Computed properties of SrCo2Sb2 (I4/mmm)

The starting structure is a calculated one from the Alexandria database (agm002143933).

How was it computed?
Structure relaxed by r2SCAN in our DFT code. Also run on that structure: the hybrid HSE06 (our DFT code). Relaxed separately: PBEsol (our DFT code) and the machine-learned potential PET-OMat-S.

Computing times, on virtual CPUs of a shared AMD EPYC server
Method | k-points | One run
r2SCAN (our DFT code) | 9×9×9 | 82 s on 1 CPU
r2SCAN (VASP) | 9×9×9 | not given
PBEsol (our DFT code) | 9×9×9 | 48 s on 1 CPU
r2SCAN (our DFT code, second run) | 9×9×9 | 48 s on 1 CPU
HSE06 (our DFT code) | 9×9×9 | 65 s on 16 CPUs
PET-OMat-S | n/a | under 1 s on 1 CPU
PBEsol+DMFT (w2dynamics) | 8×8×8 | not given
One run is the wall time to compute the 5-atom cell from scratch, at fixed geometry with those k-points, plus any analysis of its bands, orbitals and charges, which differs between methods. DMFT's k-points and times are for primitive cells, which can have fewer atoms, and one run covers its bands and all the iterations of its loop.

r2SCAN tends to overstate a metal's moments. HSE06 tends to make a metal's bands too wide and its moments too large, so a GGA is often nearer to measurement. The density of states is a broadened average over interpolated bands, and can be 20% or more from the value at the Fermi level itself. Bulk SrCo2Sb2 was computed with parallel spins. At its relaxed geometry under PBEsol, one antiparallel start ends within 15 meV per magnetic atom, so the true order is left open. That test may not hold for r2SCAN, which finds much larger moments.

Where are the atoms?
The crystal is tetragonal, I4/mmm (No. 139), with a = 4.382 Å, c = 11.020 Å. Its sites are Co 4d (0, 1/2, 1/4); Sr 2a (0, 0, 0); Sb 4e (0, 0, 0.3584).

What is known of its stability?
At 0 K, PBEsol finds no imaginary vibration at the zone centre.

What does the calculation predict?
Property | r2SCAN | HSE06 | PBEsol | PET-OMat-S
Formation energy (eV/atom) | −0.359 | n/a | −0.380 | −0.352
Spin moment per atom (μB) | 0.38 | 0.67 | 0.31 | n/a
Volume per atom (Å³) | 21.16 | n/a | 20.43 | 21.43
Bulk modulus (GPa) | n/a | n/a | 79 | 64
Density of states at E_F (states/eV per atom) | 0.47 | 0.34 | 0.58 | n/a
Shear modulus (GPa) | n/a | n/a | 39 | 33
Debye temperature from elasticity (K) | n/a | n/a | 282 | 262
Highest phonon at Γ (cm⁻¹) | n/a | n/a | 243 | 231

It has no band gap in r2SCAN, and the states at the Fermi level are mainly Co d. It has none in HSE06 either. Dynamical mean-field theory (PBEsol+DMFT in w2dynamics; U = 7.3 eV and J = 0.88 eV on Co d; a static U of 2 eV on Sb p) describes the paramagnet at 600 K. Such results depend on U and J, and some true Mott insulators stay metals. The paramagnet is a Fermi liquid. It has a mass enhancement of 1.9 and no large unscreened d moment.